Relaxed structures: MoReS4

Sheets with different numbers of (100) layers were taken from layered MoReS4, stacked as in the bulk. Indices refer to the conventional cell of the ordered crystal (C2/m). On the hexagonal axes of the simpler crystal in which Mo and Re aren't told apart, (100) is of the type {0001}. Each sheet stands free in vacuum, and its atoms and in-plane lattice relaxed.

A sheet of MoReS4 (C2/m), 3 layers, relaxed in PBE+D3(BJ):
18
Lattice="5.4569 0 0 0 3.1083 0 0 0 28.3303" pbc="T T F"
S 4.537 1.554 6.479
S 1.817 0 6.614
Mo 3.736 0 8.126
Re 0.786 1.554 8.124
S 1.815 0 9.646
S 4.54 1.554 9.773
S 3.604 0 12.525
S 0.879 1.554 12.636
Re 1.891 0 14.166
Mo 4.423 1.554 14.157
S 0.873 1.554 15.683
S 3.609 0 15.796
S 1.779 0 18.557
S 4.52 1.554 18.686
Re 3.483 0 20.203
Mo 0.982 1.554 20.208
S 4.516 1.554 21.717
S 1.782 0 21.855

A sheet of MoReS4 (C2/m), 5 layers, relaxed in PBE+D3(BJ):
30
Lattice="5.4531 0 0 0 3.1097 0 0 0 40.3847" pbc="T T F"
S 4.528 1.555 6.472
S 1.81 0 6.605
Mo 3.727 0 8.118
Re 0.781 1.555 8.116
S 1.808 0 9.639
S 4.531 1.555 9.765
S 3.6 0 12.513
S 0.876 1.555 12.627
Mo 4.416 1.555 14.147
Re 1.888 0 14.155
S 0.869 1.555 15.671
S 3.605 0 15.787
S 1.774 0 18.552
S 4.512 1.555 18.672
Re 3.488 0 20.187
Mo 0.968 1.555 20.195
S 4.506 1.555 21.712
S 1.781 0 21.832
S 0.845 1.555 24.589
S 3.575 0 24.703
Mo 1.662 0 26.222
Re 4.587 1.555 26.231
S 3.569 0 27.749
S 0.851 1.555 27.863
S 4.476 1.555 30.621
S 1.763 0 30.749
Mo 3.679 0 32.272
Re 0.728 1.555 32.267
S 1.759 0 33.781
S 4.479 1.555 33.919
